Crystal record: CoCuSn4 (P4/mmm)

The starting structure is a calculated one from the Alexandria database (agm005835586).

Method
r2SCAN: meta-GGA DFT (our DFT code), gave the structure
HSE06: hybrid DFT (our DFT code), at the r2SCAN geometry
PBEsol: plane-wave DFT (our DFT code), relaxed for itself
PBEsol+SOC: plane-wave DFT (VASP), at the r2SCAN geometry

Computing times, on virtual CPUs of a shared AMD EPYC server
Method | k-points | One run
r2SCAN (our DFT code) | 9×9×6 | 60 s on 1 CPU
r2SCAN (VASP) | 9×9×6 | not given
PBEsol (our DFT code) | 9×9×6 | 32 s on 1 CPU
PBEsol+SOC (VASP) | 9×9×6 | not given
r2SCAN (our DFT code, second run) | 9×9×6 | 86 s on 1 CPU
OFR2 (VASP) | 9×9×6 | not given
HSE06 (our DFT code) | 9×9×6 | 52 s on 8 CPUs
HSE12s (our DFT code) | 9×9×6 | 49 s on 8 CPUs
PBEsol+DMFT (w2dynamics) | 8×8×6 | not given
One run is the wall time to compute the 6-atom cell from scratch, at fixed geometry with those k-points, plus any analysis of its bands, orbitals and charges, which differs between methods. DMFT's k-points and times are for primitive cells, which can have fewer atoms, and one run covers its bands and all the iterations of its loop.

The properties listed below are for a state with no moment on Co. HSE06 tends to make a metal's bands too wide and its moments too large, so a GGA is often nearer to measurement. The density of states is a broadened average over interpolated bands, and can be 20% or more from the value at the Fermi level itself.

Structure
The crystal is tetragonal (P4/mmm). Its primitive cell in POSCAR format:
CoCuSn4
1.0
4.4313 0 0
0 4.4313 0
0 0 6.2688
Co Cu Sn
1 1 4
Direct
0 0 0
0.5 0.5 0.5
0 0.5 0.2423
0 0.5 0.7577
0.5 0 0.2423
0.5 0 0.7577

Properties
Property | Method and value
Formation energy (eV/atom) | r2SCAN gives 0.064, PBEsol gives −0.072
Volume per atom (Å³) | r2SCAN gives 20.52, PBEsol gives 20.25
Bulk modulus (GPa) | PBEsol gives 89
Density of states at E_F (states/eV per atom) | r2SCAN gives 0.39, HSE06 gives 0.31, PBEsol gives 0.44, PBEsol+SOC gives 0.46
Shear modulus (GPa) | PBEsol gives 35
Debye temperature from elasticity (K) | PBEsol gives 254
Highest phonon at Γ (cm⁻¹) | PBEsol gives 187

It has no band gap in r2SCAN, and the states at the Fermi level are mainly Co d and Sn p. It has none in HSE06 or HSE12s either. The machine-learned potential PET-OMat-S disagrees on the bulk modulus, giving 63 GPa. Dynamical mean-field theory (PBEsol+DMFT in w2dynamics; U = 7.3 eV and J = 0.88 eV on Co d) describes the paramagnet at 600 K. Such results depend on U and J. The paramagnet is a Fermi liquid. It has a mass enhancement of 1.2 and no large unscreened d moment.

Stability
At 0 K, PBEsol finds no imaginary vibration at the zone centre. In r2SCAN it is unstable against its elements.